Relaxed structures: FeNi3B2

The amount of Zn in FeNi3B2 was varied, by putting it in place of one Ni atom (next to 4 B, 4 Fe and 7 Ni) in cells of 36, 24 and 12 atoms. In each cell the atoms and the lattice relaxed.

FeNi3B2 (C2), spin-polarized, relaxed in r2SCAN (doubtful):
{"group": "C2", "cell": {"a": 6.53, "b": 4.979, "c": 6.535, "beta": 99.7}, "sites": [["B", "2a", 0, 0.3732, 0], ["B", "2b", 0, 0.8719, 0.5], ["B", "4c", 0.2478, 0.3726, 0.2404], ["Fe", "4c", 0.2058, 0.2113, 0.543], ["Ni", "4c", 0.0408, 0.545, 0.7078], ["Ni", "4c", 0.0414, 0.0447, 0.2095], ["Ni", "4c", 0.2082, 0.7038, 0.042]]}

Zn substituting for Ni (next to 4 B, 4 Fe and 7 Ni) in FeNi3B2 (C2), 5.56% Zn, spin-polarized, relaxed in PBEsol:
36
Lattice="-6.5025 0.0171 0.0249 1.0343 -0.0171 -6.4361 -3.2319 -7.422 -0.0041" pbc="T T T"
B -5.462 -3.108 -6.408
Ni -0.896 -3.932 -6.185
Ni -4.142 -1.475 -6.169
Ni -4.159 -6.458 -6.149
Ni -8.626 -7.194 -5.076
Ni -2.14 -2.238 -5.096
Ni -5.432 -4.756 -5.046
B -7.43 -5.486 -4.864
B -4.079 -3.09 -4.824
B -0.718 -0.658 -4.795
Ni -2.798 -4.732 -4.552
Zn -6.045 -7.252 -4.547
Ni -6.016 -2.286 -4.55
Fe -4.032 -6.393 -3.466
Fe -7.301 -3.905 -3.439
Fe -4.072 -1.49 -3.432
B -2.716 -3.087 -3.226
B -5.959 -0.606 -3.191
B -5.925 -5.498 -3.094
Fe -7.888 -6.323 -2.966
Fe -1.397 -1.427 -2.965
Fe -4.656 -3.883 -2.946
Ni -5.922 -7.207 -1.886
Ni -2.688 -4.747 -1.874
Ni -5.943 -2.258 -1.852
B -4.619 -5.566 -1.594
B -1.37 -3.096 -1.607
B -4.627 -0.608 -1.608
Ni -3.275 -7.202 -1.352
Ni -6.561 -4.713 -1.3
Ni -3.288 -2.289 -1.345
Ni -1.31 -1.457 -0.263
Ni -7.792 -6.41 -0.231
Ni -4.57 -3.942 -0.243
B -3.251 -0.67 -0.121
B -3.248 -5.57 -0.001

Zn substituting for Ni (next to 4 B, 4 Fe and 7 Ni) in FeNi3B2 (C2), 5.56% Zn, spin-polarized, relaxed in r2SCAN (doubtful):
36
Lattice="-6.5448 0.0234 0.0401 1.0559 -0.0193 -6.4704 -3.2458 -7.4783 0.0021" pbc="T T T"
B -5.472 -3.13 -6.409
Ni -4.17 -6.508 -6.167
Ni -0.88 -3.956 -6.215
Ni -4.147 -1.482 -6.191
Ni -8.667 -7.251 -5.078
Ni -2.143 -2.261 -5.109
B -7.5 -5.533 -4.954
Ni -5.464 -4.798 -5.037
B -4.121 -3.125 -4.904
B -0.741 -0.678 -4.89
Zn -6.087 -7.278 -4.567
Ni -2.813 -4.745 -4.568
Ni -6.058 -2.279 -4.552
Fe -4.007 -6.457 -3.496
Fe -7.307 -3.961 -3.466
Fe -4.07 -1.53 -3.458
B -2.689 -3.128 -3.213
B -5.959 -0.625 -3.173
B -5.918 -5.538 -3.043
Fe -1.413 -1.412 -2.965
Fe -7.948 -6.341 -2.947
Fe -4.676 -3.872 -2.932
Ni -5.954 -7.252 -1.886
Ni -2.695 -4.772 -1.875
Ni -5.987 -2.271 -1.843
B -1.374 -3.13 -1.59
B -4.658 -0.625 -1.584
B -4.635 -5.614 -1.55
Ni -3.296 -7.251 -1.348
Ni -6.595 -4.73 -1.273
Ni -3.296 -2.284 -1.337
Ni -1.305 -1.477 -0.272
Ni -7.836 -6.462 -0.236
Ni -4.585 -3.966 -0.245
B -3.26 -0.671 -0.093
B -3.273 -5.613 -0.001

Zn substituting for Ni (next to 4 B, 4 Fe and 7 Ni) in FeNi3B2 (C2), 8.33% Zn, spin-polarized, relaxed in PBEsol:
24
Lattice="-0.0191 4.9625 0.0156 -6.5057 0.0252 0.0258 2.2076 2.493 6.4461" pbc="T T T"
B -0.014 1.855 0.009
Ni -1.967 0.975 0.295
Ni -5.2 3.535 0.271
Ni -3.223 2.717 1.379
Ni 0.058 5.199 1.366
B -5.215 1.971 1.583
B -1.785 4.331 1.656
Ni -0.589 2.693 1.876
Zn -3.876 5.152 1.923
Fe -5.129 3.482 3.042
Fe -1.863 6.024 2.993
B -0.512 4.362 3.222
B -3.72 1.959 3.365
Fe -2.449 3.581 3.485
Fe 0.79 6.054 3.49
Ni -0.491 2.71 4.568
Ni -3.758 5.196 4.597
B -2.427 1.893 4.836
B 0.824 4.349 4.853
Ni -1.106 5.173 5.087
Ni -4.351 2.744 5.175
Ni -2.347 3.525 6.233
Ni 0.859 5.972 6.199
B -1.071 6.784 6.341

Zn substituting for Ni (next to 4 B, 4 Fe and 7 Ni) in FeNi3B2 (C2), 8.33% Zn, spin-polarized, relaxed in r2SCAN (doubtful):
24
Lattice="-0.0234 5.0017 0.0158 -6.5493 0.0309 0.0386 2.2078 2.511 6.4728" pbc="T T T"
B -0.018 1.87 0.02
Ni -1.977 0.988 0.299
Ni -5.235 3.575 0.282
Ni -3.258 2.73 1.402
Ni 0.045 5.234 1.388
B -5.29 1.984 1.531
B -1.844 4.349 1.585
Ni -0.617 2.741 1.891
Zn -3.929 5.22 1.926
Fe -5.149 3.48 3.044
Fe -1.857 6.044 2.993
B -0.485 4.38 3.277
B -3.72 1.969 3.425
Fe -2.482 3.652 3.516
Fe 0.77 6.132 3.526
Ni -0.515 2.735 4.599
Ni -3.802 5.247 4.624
B 0.808 4.367 4.891
B -2.472 6.903 4.906
Ni -1.129 5.227 5.133
Ni -4.389 2.783 5.215
Ni 0.863 6.012 6.209
Ni -2.377 3.551 6.253
B -1.082 6.838 6.396

Zn substituting for Ni (next to 4 B, 4 Fe and 7 Ni) in FeNi3B2 (C2), 16.7% Zn, spin-polarized, relaxed in PBEsol:
12
Lattice="3.2737 -2.524 -0.0358 3.2379 2.4769 -0.0087 -1.0553 0.043 6.4659" pbc="T T T"
Ni 4.542 0.97 0.234
Ni 3.33 -2.272 1.313
B 4.683 -0.578 1.585
Zn 2.629 0.147 1.871
Fe 4.617 0.979 2.984
B 2.765 1.955 3.294
Fe 4.083 -1.415 3.437
Ni 2.757 0.211 4.547
B 0.821 -0.605 4.825
Ni 5.409 0.189 5.086
Ni 0.881 1.033 6.225
B 2.204 -0.665 6.316

Zn substituting for Ni (next to 4 B, 4 Fe and 7 Ni) in FeNi3B2 (C2), 16.7% Zn, spin-polarized, relaxed in r2SCAN (doubtful):
12
Lattice="3.297 -2.5467 -0.0393 3.2576 2.4948 -0.0126 -1.0693 0.0432 6.5057" pbc="T T T"
Ni 4.582 0.99 0.224
Ni 3.334 -2.316 1.34
B 4.631 -0.605 1.467
Zn 2.606 0.177 1.876
Fe 4.669 0.931 2.975
B 2.836 1.957 3.374
Fe 4.096 -1.378 3.464
Ni 2.759 0.219 4.574
B 0.833 -0.623 4.871
Ni 2.189 -2.291 5.144
Ni 0.9 1.033 6.24
B 2.24 -0.672 6.386
